Relaxed structures: ScIn2N3

One point defect at a time was put into ScIn2N3: Sc vacancy; In vacancy; Sc-on-In antisite. The perfect cell has 30 atoms. Its lattice was held, and the atoms relaxed.

A neutral Sc vacancy in ScIn2N3 (Immm), 30-atom cell, spin-polarized, relaxed in r2SCAN:
{"group": "C2/m", "cell": {"a": 10.833, "b": 9.692, "c": 8.008, "beta": 119.18}, "sites": [["In", "4h", 0, 0.1746, 0.5], ["In", "8j", 0.0976, 0.3348, 0.8947], ["In", "8j", 0.2094, 0.1618, 0.3028], ["N", "2b", 0, 0.5, 0], ["N", "4g", 0, 0.1628, 0], ["N", "4i", 0.1035, 0, 0.4057], ["N", "4i", 0.2176, 0.5, 0.8284], ["N", "8j", 0.1064, 0.3254, 0.3897], ["N", "8j", 0.1974, 0.1633, 0.7987], ["Sc", "4i", 0.0953, 0, 0.8919], ["Sc", "4i", 0.1961, 0.5, 0.3043]]}

A neutral Sc vacancy in ScIn2N3 (Immm), 30-atom cell, spin-polarized, relaxed in PBEsol (doubtful):
{"group": "C2/m", "cell": {"a": 10.804, "b": 9.644, "c": 7.989, "beta": 119.11}, "sites": [["In", "4h", 0, 0.1749, 0.5], ["In", "8j", 0.0978, 0.3348, 0.8946], ["In", "8j", 0.2089, 0.1622, 0.3029], ["N", "2b", 0, 0.5, 0], ["N", "4g", 0, 0.1623, 0], ["N", "4i", 0.1032, 0, 0.4071], ["N", "4i", 0.2187, 0.5, 0.83], ["N", "8j", 0.1066, 0.3263, 0.3893], ["N", "8j", 0.1977, 0.1621, 0.7999], ["Sc", "4i", 0.0946, 0, 0.8902], ["Sc", "4i", 0.1963, 0.5, 0.3055]]}

A neutral In vacancy in ScIn2N3 (Immm), 30-atom cell, spin-polarized, relaxed in r2SCAN:
29
Lattice="4.8937 2.3217 -4.8461 4.8937 2.3217 4.8461 6.5249 -4.6433 0" pbc="T T T"
N 8.146 -0.004 -3.255
In 11.409 -2.272 -3.224
In 6.447 -0.075 -1.682
In 13.128 0.075 -1.682
N 9.797 -2.305 -1.556
In 3.281 -0.044 -1.649
N 6.525 2.322 -1.556
N 9.778 2.305 -1.556
N 6.627 -2.33 -1.458
In 9.787 0 -1.546
Sc 4.894 -2.322 -0.113
N 8.055 0.019 -0.084
N 11.52 -0.019 -0.084
Sc 8.207 -2.283 0.035
Sc 11.406 -2.277 0.019
N 1.631 0 -0.029
N 4.907 -0.03 -0.009
N 14.667 0.03 -0.009
Sc 8.168 2.277 0.019
Sc 11.368 2.283 0.035
N 9.822 -2.461 1.563
N 6.535 -2.318 1.591
In 3.272 -0.049 1.622
In 6.585 -0.001 1.636
In 12.99 0.001 1.636
N 6.525 2.322 1.572
N 9.753 2.461 1.563
In 11.4 -2.278 3.197
N 8.054 0.008 3.388

A neutral In vacancy in ScIn2N3 (Immm), 30-atom cell, spin-polarized, relaxed in PBEsol (doubtful):
29
Lattice="4.8794 2.3183 -4.8218 4.8794 2.3183 4.8218 6.5058 -4.6367 0" pbc="T T T"
N 8.132 -0.009 -3.257
In 11.38 -2.271 -3.214
In 6.438 -0.067 -1.659
In 13.079 0.067 -1.659
In 3.277 -0.046 -1.641
N 9.77 -2.304 -1.542
In 9.759 0 -1.521
N 6.506 2.318 -1.549
N 9.747 2.304 -1.542
N 6.602 -2.341 -1.449
Sc 4.879 -2.318 -0.109
N 8.022 0.01 -0.091
N 11.495 -0.01 -0.091
Sc 11.379 -2.256 0.012
Sc 8.178 -2.249 0.047
N 1.626 0 -0.036
N 4.891 -0.026 0.001
N 14.626 0.026 0.001
Sc 11.34 2.249 0.047
Sc 8.138 2.256 0.012
N 9.788 -2.457 1.547
N 6.506 2.318 1.55
N 9.73 2.457 1.547
N 6.506 -2.31 1.565
In 3.258 -0.047 1.608
In 6.567 -0.001 1.629
In 12.951 0.001 1.629
In 11.361 -2.273 3.181
N 8.036 0.022 3.373

A neutral Sc-on-In antisite in ScIn2N3 (Immm), 30-atom cell, relaxed in r2SCAN:
30
Lattice="4.8937 2.3217 -4.8461 4.8937 2.3217 4.8461 6.5249 -4.6433 0" pbc="T T T"
N 8.153 0.002 -3.268
In 4.892 2.302 -3.23
N 6.491 -2.318 -1.567
N 9.784 -2.332 -1.577
In 3.269 -0.017 -1.625
In 6.534 -0.011 -1.61
In 9.787 0 -1.615
In 13.041 0.011 -1.61
N 6.525 2.322 -1.577
N 9.791 2.332 -1.577
Sc 4.894 -2.322 -0.002
Sc 8.154 -2.324 0.003
N 1.631 0 0.001
N 4.898 0.01 0.001
N 8.186 -0.003 0.032
N 11.389 0.003 0.032
N 14.677 -0.01 0.001
Sc 4.89 2.32 -0.003
Sc 8.16 2.324 -0.003
Sc 11.421 2.324 0.003
N 9.789 -2.262 1.542
N 9.786 2.262 1.542
N 6.528 -2.324 1.578
In 3.264 0.02 1.616
In 6.536 0.001 1.625
Sc 9.787 0 1.596
In 13.039 -0.001 1.625
N 6.525 2.322 1.567
In 11.412 -2.305 3.222
N 8.19 -0.003 3.279

A neutral Sc-on-In antisite in ScIn2N3 (Immm), 30-atom cell, relaxed in PBEsol:
30
Lattice="4.8794 2.3183 -4.8218 4.8794 2.3183 4.8218 6.5058 -4.6367 0" pbc="T T T"
N 8.129 0.003 -3.257
In 4.877 2.293 -3.213
N 6.467 -2.314 -1.552
N 9.755 -2.331 -1.563
In 3.261 -0.02 -1.619
In 6.517 -0.013 -1.602
In 9.759 0 -1.609
In 13.001 0.013 -1.602
N 6.506 2.318 -1.565
N 9.763 2.331 -1.563
Sc 4.879 -2.318 -0.003
Sc 8.129 -2.321 0.004
N 1.626 0 0
N 4.884 0.012 0.001
N 8.166 -0.004 0.036
N 11.352 0.004 0.036
N 14.634 -0.012 0.001
Sc 4.875 2.317 -0.003
Sc 8.137 2.32 -0.003
Sc 11.388 2.321 0.004
N 9.76 -2.247 1.523
N 9.757 2.247 1.523
N 6.509 -2.322 1.565
In 3.255 0.025 1.609
In 6.519 0.001 1.62
Sc 9.759 0 1.585
In 12.999 -0.001 1.62
N 6.506 2.318 1.552
In 11.377 -2.298 3.203
N 8.171 -0.005 3.27
